Relaxed structures: GeSi3C6

In GeSi3C6, every Ge atom was replaced by Sn or Pb. Each began in the structure of GeSi3C6, and the atoms and the lattice relaxed within its symmetry.

SnSi3C6 (R3m), held on the lattice of GeSi3C6, relaxed in rev-vdW-DF2 (VASP):
{"group": "R3m", "cell": {"a": 2.816, "c": 44.401}, "sites": [["C", "3a", 0, 0, 0.1729], ["C", "3a", 0, 0, 0.2046], ["C", "3a", 0, 0, 0.4071], ["C", "3a", 0, 0, 0.5505], ["C", "3a", 0, 0, 0.5837], ["C", "3a", 0, 0, 0.7473], ["Si", "3a", 0, 0, 0.3617], ["Si", "3a", 0, 0, 0.9344], ["Si", "3a", 0, 0, 0.9856], ["Sn", "3a", 0, 0, 0.8021]]}
